Relaxed structures: BaSrTi2O6

Biaxial strain was applied to BaSrTi2O6 in the (110) plane. Positive strain is tensile. The atoms and the rest of the lattice relaxed, so that the only stress is the imposed one.

BaSrTi2O6 (Fm-3m), +0.5% biaxial strain in the (110) plane, relaxed in PBE (VASP):
{"group": "Immm", "cell": {"a": 5.625, "b": 5.67, "c": 8.018}, "sites": [["Ba", "2c", 0, 0, 0.5], ["O", "2b", 0, 0.5, 0.5], ["O", "2d", 0, 0.5, 0], ["O", "8k", 0.25, 0.25, 0.25], ["Sr", "2a", 0, 0, 0], ["Ti", "4j", 0, 0.5, 0.25]]}

BaSrTi2O6 (Fm-3m), +1% biaxial strain in the (110) plane, relaxed in PBE (VASP):
{"group": "Immm", "cell": {"a": 5.609, "b": 5.698, "c": 8.058}, "sites": [["Ba", "2c", 0, 0, 0.5], ["O", "2b", 0, 0.5, 0.5], ["O", "2d", 0, 0.5, 0], ["O", "8k", 0.25, 0.25, 0.25], ["Sr", "2a", 0, 0, 0], ["Ti", "4j", 0, 0.5, 0.25]]}

BaSrTi2O6 (Fm-3m), +1.5% biaxial strain in the (110) plane, relaxed in PBE (VASP):
{"group": "Immm", "cell": {"a": 5.594, "b": 5.726, "c": 8.098}, "sites": [["Ba", "2c", 0, 0, 0.5], ["O", "2b", 0, 0.5, 0.5], ["O", "2d", 0, 0.5, 0], ["O", "8k", 0.25, 0.25, 0.25], ["Sr", "2a", 0, 0, 0], ["Ti", "4j", 0, 0.5, 0.25]]}

BaSrTi2O6 (Fm-3m), +1.5% biaxial strain in the (110) plane, other dimensions held, relaxed in PBE (VASP):
{"group": "Immm", "cell": {"a": 5.642, "b": 5.726, "c": 8.098}, "sites": [["Ba", "2c", 0, 0, 0.5], ["O", "2b", 0, 0.5, 0.5], ["O", "2d", 0, 0.5, 0], ["O", "8k", 0.25, 0.25, 0.25], ["Sr", "2a", 0, 0, 0], ["Ti", "4j", 0, 0.5, 0.25]]}
